Monoclinic MnCoSb2As2 from first principles

The starting structure is that of FeSb2 (Pnnm), with Fe replaced by equal parts of Mn and Co and half of the Sb replaced by As in one ordered arrangement.

The geometry is from PBE (VASP, 500 eV cutoff) under symmetry constraints. Values from the machine-learned potential MACE-MPA-0 follow a separate relaxation.

Computing times, on virtual CPUs of a shared server
Method | k-points | One run
PBE (VASP) | 7×11×6 | 3.3 min on 4 CPUs
MACE-MPA-0 | n/a | under 1 s on 1 CPU
One run is the wall time to compute the 6-atom cell from scratch, at fixed geometry with those k-points, plus any analysis of its bands, orbitals and charges, which differs between methods.

The density of states is a broadened average over interpolated bands, and can be 20% or more from the value at the Fermi level itself. The formation energy's elemental references include antiferromagnetic fcc Mn. The spins were started parallel, and another order may lie lower. The k-mesh alone can make changes of about 3% in the density of states, so its trend here is hardly resolved.

The crystal is monoclinic (Pm). Its primitive cell in fractional coordinates:
a, b, c = 5.485, 3.27, 6.284 Å; α, β, γ = 90°, 90.14°, 90°
Mn 0.5169 0.5 0.5234
Co 0.0105 0 0.9822
As 0.811 0 0.6469
As 0.2888 0.5 0.8616
Sb 0.1859 0 0.3601
Sb 0.6868 0.5 0.1257

Formation energy (eV/atom): PBE gives −0.152, MACE-MPA-0 gives −0.150
Spin moment per atom (μB): PBE gives 0.34
Volume per atom (Å³): PBE gives 18.78, MACE-MPA-0 gives 18.56
Bulk modulus (GPa): MACE-MPA-0 gives 65
Density of states at E_F (states/eV per atom): PBE gives 0.44

It has no band gap in PBE, and the states at the Fermi level are mainly Mn d and Co d.

At 0 K, MACE-MPA-0 finds it unstable, with imaginary vibration in a supercell of 12 atoms (down to 31i cm⁻¹).